Computed properties of GeSi9 (I-4m2)

This crystal was built from SnSi9 (I-4m2; itself made from Si by substitution) by replacing Sn by Ge.

PBEsol: plane-wave DFT (VASP), gave the structure
MACE-MPA-0: machine-learned potential, relaxed for itself
r2SCAN: meta-GGA DFT (VASP), at the PBEsol geometry
PBE: plane-wave DFT (Quantum ESPRESSO), at the PBEsol geometry

Computing times, on virtual CPUs of a shared server
Method | k-points | One run
PBEsol (VASP) | 8×8×8 | not given
PBE (Quantum ESPRESSO) | 8×8×8 | 7.6 min on 2 CPUs
r2SCAN (VASP) | 8×8×8 | not given
MACE-MPA-0 | n/a | under 1 s on 1 CPU
One run is the wall time to compute the 10-atom cell from scratch, at fixed geometry with those k-points, plus any analysis of its bands, orbitals and charges, which differs between methods.

The crystal is tetragonal (I-4m2). Its primitive cell in POSCAR format:
GeSi9
1.0
0 -2.7286 -2.7286
0 2.7286 -2.7286
13.6327 0 -2.7286
Si Ge
9 1
Direct
0.0515 0.5515 0.897
0.101 0.101 0.7981
0.4485 0.9485 0.103
0.8493 0.3493 0.3013
0.899 0.899 0.2019
0.25 0.75 0.5
0.2997 0.2997 0.4007
0.6507 0.1507 0.6987
0.7003 0.7003 0.5993
0.5 0.5 0

Property | PBEsol | MACE-MPA-0 | r2SCAN | PBE
Band gap (eV) | 0.40 | n/a | 0.71 | 0.52
Formation energy (eV/atom) | 0.004 | 0.005 | n/a | n/a
Volume per atom (Å³) | 20.30 | 20.68 | n/a | n/a
Bulk modulus (GPa) | n/a | 84 | n/a | n/a
Harmonic-mean electron mass (m_e) | 0.255 | n/a | 0.260 | 0.265
Harmonic-mean hole mass (m_e) | 0.21 | n/a | 0.21 | 0.21

In PBEsol the gap is direct; the valence edge is mainly Si p; the conduction edge is mainly Si p and Si s. The tight-binding model GFN1-xTB disagrees on the volume per atom, giving 22.19 Å³.

At 0 K, MACE-MPA-0 finds no imaginary vibration in a supercell of 40 atoms.